Relaxed structures: MgAl2O4

In MgAl2O4, every O atom was replaced by S or Se. Each began in the structure of MgAl2O4, and the atoms and the lattice relaxed within its symmetry.

MgAl2O4 (Fd-3m), relaxed in PBEsol (VASP):
{"group": "Fd-3m", "origin": 2, "cell": {"a": 8.106}, "sites": [["Al", "16d", 0, 0, 0.5], ["Mg", "8a", 0.125, 0.125, 0.125], ["O", "32e", 0.0135, 0.0135, 0.7365]]}

MgAl2O4 (Fd-3m), relaxed in r2SCAN (GPAW):
{"group": "Fd-3m", "origin": 2, "cell": {"a": 8.107}, "sites": [["Al", "16d", 0, 0, 0.5], ["Mg", "8a", 0.125, 0.125, 0.125], ["O", "32e", 0.0135, 0.0135, 0.7365]]}

MgAl2S4 (Fd-3m), relaxed in PBEsol (VASP):
{"group": "Fd-3m", "origin": 2, "cell": {"a": 10.153}, "sites": [["Al", "16d", 0, 0, 0.5], ["Mg", "8a", 0.125, 0.125, 0.125], ["S", "32e", 0.012, 0.012, 0.738]]}

MgAl2S4 (Fd-3m), relaxed in PBE (SIESTA):
{"group": "Fd-3m", "origin": 2, "cell": {"a": 10.289}, "sites": [["Al", "16d", 0, 0, 0.5], ["Mg", "8a", 0.125, 0.125, 0.125], ["S", "32e", 0.0122, 0.0122, 0.7378]]}

MgAl2Se4 (Fd-3m), relaxed in PBE (Quantum ESPRESSO):
{"group": "Fd-3m", "origin": 2, "cell": {"a": 10.847}, "sites": [["Al", "16d", 0, 0, 0.5], ["Mg", "8a", 0.125, 0.125, 0.125], ["Se", "32e", 0.0117, 0.0117, 0.7383]]}
